LaSc5Al2O12 (Cm)

LaSc5Al2O12 was modelled from La3AlO6 (Cmc21) by replacing 83.3% of the La by Y in an ordered pattern, then replacing Y by Sc.

How was it computed?
Structure relaxed by r2SCAN in the program VASP. Also run on that structure: mBJ (VASP). Relaxed separately: PBEsol (VASP).

Computing times, on virtual CPUs of a shared server
Method | k-points | One run
r2SCAN (VASP) | 3×3×4 | 3.6 min on 4 CPUs
PBEsol (VASP) | 3×3×4 | 7.2 min on 1 CPU
mBJ (VASP) | 3×3×4 | 11 min on 2 CPUs
One run is the wall time to compute the 20-atom cell from scratch, at fixed geometry with those k-points, plus any analysis of its bands, orbitals and charges, which differs between methods.

A machine-learned potential finds that this structure, once disturbed, distorts and gains at least 13 meV per atom.

Where are the atoms?
The crystal is monoclinic (Cm). Its primitive cell in extended XYZ format, in Å:
20
Lattice="-0.0631 4.1799 -5.414 0.0631 4.1799 5.414 5.1793 0 0.0281" pbc="T T T"
O 1.009 2.77 0.267
O 3.714 2.76 -0.031
O 3.462 2.82 2.575
O 0.727 2.813 -2.574
O 0.764 4.18 -4.975
O 3.393 4.18 -3.327
O 0.86 4.18 3.137
O 3.478 4.18 4.874
O 0.727 5.547 -2.574
O 3.462 5.54 2.575
O 1.009 5.59 0.267
O 3.714 5.599 -0.031
Al -0.038 4.18 -3.397
Al 2.629 4.18 3.319
Sc 2.451 1.635 1.139
Sc 5.017 1.575 -1.066
Sc 4.82 4.18 1.208
Sc 2.451 6.725 1.139
Sc 5.017 6.785 -1.066
La 2.238 4.18 -1.179

What does the calculation predict?
Band gap (eV): r2SCAN gives 4.37, mBJ gives 4.97, PBEsol gives 3.86
Formation energy (eV/atom): r2SCAN gives −3.648, PBEsol gives −3.419
Volume per atom (Å³): r2SCAN gives 11.72, PBEsol gives 11.54
Harmonic-mean electron mass (m_e): r2SCAN gives 2.901, mBJ gives 1.944, PBEsol gives 3.202

In r2SCAN the gap is indirect; the valence edge is mainly O p; the conduction edge is mainly Sc d.

What is known of its stability?
At 0 K, the machine-learned potential SevenNet-0 finds it unstable against strain.